Crystal record: AcCuOSe (P4/nmm)

This crystal was built from AcCuOS (P4/nmm) by replacing S by Se.

How was it computed?
The geometry is from r2SCAN (our DFT code, 590 eV cutoff) under symmetry constraints. Single-point runs followed with the hybrid HSE06 (our DFT code). Values from PBEsol (our DFT code) follow a separate relaxation.

Computing times, on virtual CPUs of a shared AMD EPYC server
Method | k-points | One run
r2SCAN (our DFT code) | 6×6×3 | 50 s on 1 CPU
PBEsol (our DFT code) | 6×6×3 | 37 s on 1 CPU
TASK (VASP) | 6×6×3 | not given
HSE06 (our DFT code) | 4×4×2 | 74 s on 2 CPUs
DD-r2SCANH (VASP) | 4×4×2 | not given
One run is the wall time to compute the 8-atom cell from scratch, at fixed geometry with those k-points, plus any analysis of its bands, orbitals and charges, which differs between methods. One run of DD-r2SCANH (VASP) leaves out the run for its permittivity.

Spin-orbit coupling is left out of the properties listed below, though the crystal holds Ac.

Where are the atoms?
The crystal is tetragonal (P4/nmm). Its primitive cell in JSON:
{"lattice_angstrom": [[4.167, 0.0, 0.0], [0.0, 4.167, 0.0], [0.0, 0.0, 8.9611]], "species": ["O", "O", "Se", "Se", "Cu", "Cu", "Ac", "Ac"], "fractional": [[0.0, 0.0, 0.5], [0.5, 0.5, 0.5], [0.5, 0.0, 0.8419], [0.0, 0.5, 0.1581], [0.0, 0.0, 0.0], [0.5, 0.5, 0.0], [0.5, 0.0, 0.3542], [0.0, 0.5, 0.6458]]}

What does the calculation predict?
Property | Method and value
Band gap (eV) | r2SCAN gives 1.75, HSE06 gives 2.43, PBEsol gives 1.33
Formation energy (eV/atom) | r2SCAN gives −2.201, PBEsol gives −2.013
Volume per atom (Å³) | r2SCAN gives 19.45, PBEsol gives 18.67
Mean static permittivity | r2SCAN gives 17.9, PBEsol gives 18.6
Harmonic-mean electron mass (m_e) | r2SCAN gives 0.226, PBEsol gives 0.189

In r2SCAN the gap is direct; the valence edge is mainly Se p and Cu d. TASK in the program VASP disagrees on the harmonic-mean electron mass, giving 0.329 m_e.

What is known of its stability?
At 0 K, r2SCAN finds no imaginary vibration at the zone centre, though PBEsol finds it unstable against strain.